Trigonal Ca2AsH from first principles

Ca2AsH was modelled from Ba2NH (P-3m1) by replacing Ba by Ca, then replacing N by As.

HSE06: hybrid DFT (our DFT code), gave the structure
r2SCAN: meta-GGA DFT (our DFT code), relaxed for itself
RPA@r2SCAN: random-phase approximation (VASP), at the HSE06 geometry

Computing times, on virtual CPUs of a shared AMD EPYC server
Method | k-points | One run
HSE06 (our DFT code) | 10×10×5 | 21 s on 4 CPUs
r2SCAN (our DFT code) | 10×10×5 | 25 s on 1 CPU
LAK (VASP) | 10×10×5 | not given
SCAN+rVV10 (VASP) | 10×10×5 | not given
B3PW91 (VASP) | 5×5×3 | not given
RPA@r2SCAN (VASP) | n/a | not given
One run is the wall time to compute the 4-atom cell from scratch, at fixed geometry with those k-points, plus any analysis of its bands, orbitals and charges, which differs between methods. Semilocal runs correct the energies, forces and stresses of B3PW91 (VASP) for a coarse k-mesh, and a single run's time leaves them out. The RPA's time for a cell covers about twenty starts of its program, on the primitive cell and several k-meshes, which count as one run.

A machine-learned potential finds that this structure, once disturbed, distorts and gains at least 236 meV per atom. The RPA's numerical error is about 5 meV per atom in a crystal with a clear gap and 15 in one without, or at times three times that, so it doesn't resolve smaller differences.

The crystal is trigonal (P-3m1). Its primitive cell in extended XYZ format, in Å:
4
Lattice="4.1371 0 0 -2.0685 3.5828 0 0 0 6.944" pbc="T T T"
H 0 0 3.472
As 0 0 0
Ca 0 2.389 1.554
Ca 2.069 1.194 5.39

Ca has 3 As at 2.85 and 3 H at 3.06 Å.

At 0 K, HSE06 finds it unstable, with imaginary vibration at the zone centre (down to 503i cm⁻¹).

Property | HSE06 | r2SCAN | RPA@r2SCAN
Band gap (eV) | 1.15 | 0.87 | n/a
Formation energy (eV/atom) | −0.717 | −0.801 | −0.659
Volume per atom (Å³) | 25.73 | 25.43 | n/a
Harmonic-mean electron mass (m_e) | n/a | 0.712 | n/a
Highest TO phonon at Γ (cm⁻¹) | 502 | 519 | n/a

In HSE06 the gap is indirect. LDA in the program GPAW disagrees on the band gap, giving 0.29 eV. The hybrid B3PW91 in the program VASP disagrees on the band gap, giving 1.72 eV. The cohesive energies that follow leave out zero-point motion and spin-orbit coupling. Auxiliary-field quantum Monte Carlo (AFQMC, in our DFT code with VASP) gives a cohesive energy of 2.89 ± 0.05 eV/atom at the HSE06 geometry, while PBEsol gives 3.15, r2SCAN gives 3.15, Hartree-Fock gives 1.86 and the RPA on Hartree-Fock's orbitals gives 2.71.